Relaxed structures: FeCoNi2B2

In FeCoNi2B2, every Fe atom was replaced by Mn or Pt. Each began in the structure of FeCoNi2B2, and the atoms and the lattice relaxed within its symmetry.

PtCoNi2B2 (Fmm2), held on the lattice of FeCoNi2B2, spin-polarized, relaxed in PBE (GPAW):
{"group": "Fmm2", "cell": {"a": 4.21, "b": 7.192, "c": 7.048}, "sites": [["B", "8b", 0.25, 0.25, 0.2429], ["Co", "4a", 0, 0, 0.6736], ["Ni", "8c", 0, 0.1684, 0.0005], ["Pt", "4a", 0, 0, 0.3396]]}
